Relaxed structures: Pt2GeSi

Films of Pt2GeSi with (100) faces were cut to different thicknesses. Each has the bulk's composition, and bare surfaces. Indices refer to the conventional cell of the ordered crystal (Pmn21). The in-plane lattice was held at the bulk's, and all atoms relaxed.

The (100) surface of Pt2GeSi (Pmn21), 3.7 Å film, relaxed in PBE (VASP):
8
Lattice="5.8013 0 0 0 6.0822 0 0 0 14.8274" pbc="T T F"
Ge 2.9 3.041 5.916
Si 0 0 6.224
Pt 1.453 1.52 7.414
Pt 4.348 1.521 7.413
Pt 1.453 4.562 7.414
Pt 4.348 4.562 7.414
Si 0 3.041 8.604
Ge 2.901 0 8.911
